In3ScAl2N6 (P31m)

This crystal was built from GaAlN2 (P3m1; itself made from GaN by substitution) by replacing 33.3% of the Al by Sc in an ordered pattern, then replacing Ga by In.

Method
Structure relaxed by PBEsol in the program Quantum ESPRESSO. Also run on that structure: the hybrid HSE06 (VASP). Relaxed separately: the machine-learned potential PET-MAD-S 1.6 and LAK (VASP).

Computing times, on virtual CPUs of a shared server
Method | k-points | One run
PBEsol (Quantum ESPRESSO) | 5×5×5 | 1.9 min on 8 CPUs
LAK (VASP) | 5×5×5 | not given
HSE06 (VASP) | 3×3×3 | not given
PET-MAD-S 1.6 | n/a | under 1 s on 1 CPU
One run is the wall time to compute the 12-atom cell from scratch, at fixed geometry with those k-points, plus any analysis of its bands, orbitals and charges, which differs between methods.

Structure
Trigonal, P31m (No. 157), with a = 5.857 Å, c = 5.426 Å
N 3c (0, 0.3600, 0.900), 1a (0, 0, 0.370), 2b (1/3, 2/3, 0.345)
Sc 1a (0, 0, 0.993)
Al 2b (1/3, 2/3, 0.999)
In 3c (0, 0.3415, 0.500)

Sc has 4 N at 2.05 to 2.17 Å; Al has 4 N at 1.88 to 1.95 Å; In has 4 N at 2.10 to 2.17 Å.

Properties
Property | PBEsol | HSE06 | PET-MAD-S 1.6 | LAK
Band gap (eV) | 1.29 | 2.46 | n/a | 1.94
Formation energy (eV/atom) | −0.748 | n/a | −0.859 | −0.855
Volume per atom (Å³) | 13.43 | n/a | 13.51 | 13.90
Bulk modulus (GPa) | n/a | n/a | 163 | n/a
Harmonic-mean electron mass (m_e) | 0.193 | n/a | n/a | 0.231
Harmonic-mean hole mass (m_e) | 0.55 | n/a | n/a | 0.66

In PBEsol the gap is direct; the valence edge is mainly N p; the conduction edge is mainly N s and In s.

Stability
At 0 K, PET-MAD-S 1.6 finds no imaginary vibration in a supercell of 24 atoms.